Computed properties of NiAuSn2 (Pmmn)

The starting structure is a calculated one from the Alexandria database (agm005713045).

We optimised the atoms and lattice with plane-wave r2SCAN in our DFT code, keeping the symmetry. For comparison we relaxed it with PBEsol (our DFT code) and the machine-learned potential SevenNet-l3i5.

Computing times, on virtual CPUs of a shared AMD EPYC server
Method | k-points | One run
r2SCAN (our DFT code) | 10×8×4 | 1.8 min on 1 CPU
r2SCAN (VASP) | 10×8×4 | not given
PBEsol (our DFT code) | 10×8×4 | 65 s on 1 CPU
r2SCAN (our DFT code, second run) | 10×8×4 | 66 s on 1 CPU
mTASK (VASP) | 10×8×4 | not given
HSE06 (our DFT code) | 10×8×4 | 3.1 min on 8 CPUs
SevenNet-l3i5 | n/a | under 1 s on 1 CPU
PBEsol+DMFT (w2dynamics) | 10×8×4 | not given
One run is the wall time to compute the 8-atom cell from scratch, at fixed geometry with those k-points, plus any analysis of its bands, orbitals and charges, which differs between methods. DMFT's k-points and times are for primitive cells, which can have fewer atoms, and one run covers its bands and all the iterations of its loop.

The properties listed below are for a state with no moment on Ni. The density of states is a broadened average over interpolated bands, and can be 20% or more from the value at the Fermi level itself.

The crystal is orthorhombic (Pmmn). Its primitive cell in POSCAR format:
NiAuSn2
1.0
3.9204 0 0
0 4.5157 0
0 0 9.0274
Ni Sn Au
2 4 2
Direct
0 0 0.1666
0.5 0.5 0.8334
0 0.5 0.0256
0.5 0 0.9744
0 0.5 0.6374
0.5 0 0.3626
0 0.5 0.335
0.5 0 0.665

Formation energy (eV/atom): r2SCAN gives −0.121, PBEsol gives −0.198, SevenNet-l3i5 gives −0.197
Volume per atom (Å³): r2SCAN gives 19.98, PBEsol gives 19.59, SevenNet-l3i5 gives 20.73
Bulk modulus (GPa): PBEsol gives 99, SevenNet-l3i5 gives 82
Density of states at E_F (states/eV per atom): r2SCAN gives 0.41, PBEsol gives 0.42
Shear modulus (GPa): PBEsol gives 26, SevenNet-l3i5 gives 13
Debye temperature from elasticity (K): PBEsol gives 195, SevenNet-l3i5 gives 143
Highest phonon at Γ (cm⁻¹): PBEsol gives 230, SevenNet-l3i5 gives 192

It has no band gap in r2SCAN, and the states at the Fermi level are mainly Sn p and Ni d. It has none in HSE06 either. Dynamical mean-field theory (PBEsol+DMFT in w2dynamics; U = 8.5 eV and J = 0.93 eV on Ni d) describes the paramagnet at 600 K. Such results depend on U and J. The paramagnet is a Fermi liquid. It has a mass enhancement of 1.1 and no large unscreened d moment.

A sample of this composition has been made, with a cell that fits P-3m1 (Lange et al., 2006).

At 0 K, PBEsol finds no imaginary vibration at the zone centre.